Crystal record: Cd8S5Te3 (P3m1)

This crystal was derived from Zn8S5Te3 (P3m1; itself made from ZnS by substitution) by replacing Zn by Cd.

How was it computed?
Our DFT code relaxed the cell in r2SCAN, with our DFT code's soft PAW datasets, plane waves to 500 eV, Gaussian smearing of 0.02 eV. That geometry also served for the hybrid HSE06 (VASP).

Computing times, on virtual CPUs of a shared AMD EPYC server
Method | k-points | One run
r2SCAN (our DFT code) | 7×7×1 | 56 s on 2 CPUs
r2SCAN+D3(BJ) (our DFT code) | 7×7×1 | 58 s on 1 CPU
M06-HF (VASP) | 4×4×1 | not given
HSE06 (VASP) | 4×4×1 | not given
One run is the wall time to compute the 16-atom cell from scratch, at fixed geometry with those k-points, plus any analysis of its bands, orbitals and charges, which differs between methods.

Spin-orbit coupling is left out of the properties listed below, though the crystal holds Te. The formation energy's elemental references include the S8 molecule. For the thermal conductivity, force constants were fitted to randomly displaced supercells, with k-meshes of their own, for the phonons' Boltzmann equation with three-phonon, four-phonon and isotope scattering. The crystal is perfect, ordered and at its 0 K volume, and conduction and scattering by electrons are left out. With r2SCAN or PBEsol, half of about 90 measured crystals came within a fifth and nine in ten within a factor of 2, not counting the softest and most anharmonic, for which no value is given. Heat that tunnels between modes is added, by Wigner's formula. Where a gap was too narrow for Born charges, long-range dipole forces are left out, which in tests changed a value by up to about 10%. A random alloy can conduct several times less than an ordered one, and tens of times less if its masses differ widely. A learned potential lacks long-range dipole forces, and is typically 10 to 25% from DFT.

What does the calculation predict?
Property | r2SCAN | HSE06
Band gap (eV) | 0.26 | 0.70
Formation energy (eV/atom) | −0.686 | n/a
Volume per atom (Å³) | 28.83 | n/a
Mean lattice thermal conductivity at 300 K (W/(m K)) | 2.96 | n/a

The r2SCAN gap is so narrow that the bands may be crossed or inverted. M06-HF typically makes a semiconductor's gap 4.5 eV too wide. The hybrid M06-HF in the program VASP disagrees on the band gap, giving 5.40 eV. Local-orbital LDA in the program SIESTA disagrees on the band gap, giving 0.00 eV.

What is known of its stability?
At 0 K, r2SCAN finds no imaginary vibration at the zone centre.

Where are the atoms?
The crystal is trigonal, P3m1 (No. 156), with a = 4.342 Å, c = 28.257 Å. Its sites are S 1b (1/3, 2/3, 0.3647), 1c (2/3, 1/3, 0.4799), 1b (1/3, 2/3, 0.5950), 1c (2/3, 1/3, 0.7101), 1b (1/3, 2/3, 0.8251); Cd 1b (1/3, 2/3, 0.9923), 1c (2/3, 1/3, 0.1335), 1b (1/3, 2/3, 0.2747), 1c (2/3, 1/3, 0.3895), 1b (1/3, 2/3, 0.5046), 1c (2/3, 1/3, 0.6197), 1b (1/3, 2/3, 0.7347), 1c (2/3, 1/3, 0.8502); Te 1b (1/3, 2/3, 0.0920), 1c (2/3, 1/3, 0.2332), 1c (2/3, 1/3, 0.9508).